Crystal record: HfZrSSe3 (Pm)

The starting structure is that of HfSe2 (P-3m1), with 1/4 of the Se replaced by S and 1/2 of the Hf replaced by Zr in one ordered arrangement.

How was it computed?
VASP relaxed the cell in PBE+D3(BJ), with PBE PAW potentials (S, Se, Zr_sv, Hf_pv), a 450 eV cutoff, Gaussian smearing of 0.02 eV. That geometry also served for the hybrid HSE06@PBE (GPAW). A copy was also relaxed with the machine-learned potential SevenNet-l3i5+D3(BJ).

Computing times, on virtual CPUs of a shared server
Method | k-points | One run
PBE+D3(BJ) (VASP) | 5×7×4 | not given
GLLB-SC (GPAW) | 5×7×4 | 82 s on 6 CPUs
HSE06@PBE (GPAW) | 3×4×2 | 2.4 min on 2 CPUs
SevenNet-l3i5+D3(BJ) | n/a | under 1 s on 1 CPU
One run is the wall time to compute the 6-atom cell from scratch, at fixed geometry with those k-points, plus any analysis of its bands, orbitals and charges, which differs between methods.

The HSE06@PBE k-mesh misses a band edge, which was reached by a step of 0.12 eV along the PBE+D3(BJ) bands. The formation energy's elemental references include the S8 molecule.

What does the calculation predict?
Property | PBE+D3(BJ) | HSE06@PBE | SevenNet-l3i5+D3(BJ)
Band gap (eV) | 0.26 | 1.04 | n/a
Formation energy (eV/atom) | −1.421 | n/a | −1.410
Volume per atom (Å³) | 23.71 | n/a | 23.98
Bulk modulus (GPa) | 37 | n/a | 38
Shear modulus (GPa) | 27 | n/a | 21
Highest TO phonon at Γ (cm⁻¹) | 299 | n/a | 318

What is known of its stability?
At 0 K, PBE+D3(BJ) finds no imaginary vibration at the zone centre.

Where are the atoms?
The crystal is monoclinic (Pm). Its primitive cell in POSCAR format:
HfZrSSe3
1.0
6.0018 0 0.0142
0 3.7038 0
0.0148 0 6.3983
S Se Zr Hf
1 3 1 1
Direct
0.2423 0.5 0.8284
0.7354 0 0.6659
0.2697 0 0.3358
0.7391 0.5 0.1686
0.0104 0 0.9979
0.0031 0.5 0.5034